Relaxed structures: BaTiS3

One point defect at a time was put into BaTiS3: S vacancy (5-fold site); Ti interstitial; Ba interstitial. The perfect cell has 30 atoms. Its lattice was held, and the atoms relaxed.

BaTiS3 (Pm), relaxed in PBE (VASP):
{"group": "Pm", "cell": {"a": 4.894, "b": 4.8, "c": 4.894, "beta": 90.76}, "sites": [["Ba", "1a", 0.0049, 0, 0.9951], ["S", "1a", 0.5229, 0, 0.4774], ["S", "1b", 0.0077, 0.5, 0.486], ["S", "1b", 0.513, 0.5, 0.9924], ["Ti", "1b", 0.4716, 0.5, 0.529]]}

A neutral S vacancy (5-fold site) in BaTiS3 (Pm), 30-atom cell, relaxed in PBE (VASP):
29
Lattice="-4.7998 0 6.9673 -4.7998 0 -6.9673 0 -10.3133 3.4836" pbc="T T T"
S -4.8 -7.027 -3.714
Ba -4.8 -3.577 -3.559
S -7.047 -5.157 -1.765
S -2.553 -5.157 -1.765
S -6.987 -1.677 -1.831
S -2.612 -1.677 -1.831
Ba -4.8 -6.736 0.029
Ti -7.183 -3.428 -0.031
Ti -2.417 -3.428 -0.031
S -4.8 -3.286 0.183
S -6.955 -8.661 1.682
S -2.645 -8.661 1.682
S -7.199 -5.157 1.719
S -2.401 -5.157 1.719
S -7.445 -1.653 1.754
S -2.155 -1.653 1.754
Ti -7.217 -6.884 3.468
Ti -2.383 -6.884 3.468
Ba -4.8 -3.537 3.469
Ti -7.081 0.001 3.459
Ti -2.519 0.001 3.459
Ba -4.8 -10.299 3.577
S -4.8 -6.901 3.659
S -7.415 -8.637 5.266
S -2.185 -8.637 5.266
S -4.8 -3.414 6.747
Ba -4.8 -0.014 6.825
S -4.8 -10.312 6.942
Ba -4.8 -6.776 6.935

A neutral Ti interstitial in BaTiS3 (Pm), 30-atom cell, spin-polarized, relaxed in PBE (VASP):
31
Lattice="-4.7998 0 6.9673 -4.7998 0 -6.9673 0 -10.3133 3.4836" pbc="T T T"
Ba -4.8 -3.586 -3.39
S -4.8 -6.836 -3.262
Ba -4.8 -10.018 -2.603
S -7.227 -1.674 -1.756
S -2.372 -1.674 -1.756
Ba -4.8 -6.626 -0.097
Ti -7.234 -3.427 0.012
S -4.8 -3.355 -0.049
Ti -2.365 -3.427 0.012
S -4.8 -9.891 0.305
S -7.391 -5.265 1.597
S -2.209 -5.265 1.597
S -7.916 -8.977 1.797
S -1.683 -8.977 1.797
S -7.486 -1.861 1.824
S -2.113 -1.861 1.824
S -4.8 -0.633 2.879
S -4.8 -7.081 3.042
Ba -4.8 -3.831 3.205
Ba -4.8 -10.291 3.337
Ti -7.212 -0.046 3.431
Ti -2.388 -0.046 3.431
Ti -7.226 -6.884 3.543
Ti -2.373 -6.884 3.543
S -7.021 -5.158 5.145
S -2.578 -5.158 5.145
Ti -4.8 -0.683 5.098
S -7.008 -8.59 5.269
S -2.592 -8.59 5.269
S -4.8 -2.842 6.409
Ba -4.8 -6.923 6.916

A neutral Ba interstitial in BaTiS3 (Pm), 30-atom cell, spin-polarized, relaxed in PBE (VASP):
31
Lattice="-4.7998 0 6.9673 -4.7998 0 -6.9673 0 -10.3133 3.4836" pbc="T T T"
Ba -4.8 -3.449 -3.857
S -4.8 -6.59 -3.477
Ba -4.8 -9.326 -2.499
S -6.985 -1.998 -2.124
S -2.615 -1.998 -2.124
Ti -7.173 -3.534 -0.113
Ti -2.427 -3.534 -0.113
Ba -4.8 -0.06 -0.084
Ba -4.8 -6.606 -0.01
S -4.8 -3.346 0.11
S -4.8 -9.971 0.308
S -7.572 -1.538 1.374
S -2.027 -1.538 1.374
S -7.157 -5.213 1.653
S -2.443 -5.213 1.653
S -7.578 -8.89 1.934
S -2.021 -8.89 1.934
S -4.8 -0.436 3.011
S -4.8 -7.079 3.193
Ba -4.8 -3.807 3.313
Ti -7.171 -6.882 3.434
Ti -2.428 -6.882 3.434
Ti -7.199 -0.042 3.409
Ti -2.401 -0.042 3.409
S -7.197 -5.208 5.137
S -2.402 -5.208 5.137
S -6.986 -8.423 5.428
S -2.613 -8.423 5.428
Ba -4.8 -1.105 5.812
S -4.8 -3.84 6.785
Ba -4.8 -6.974 7.162
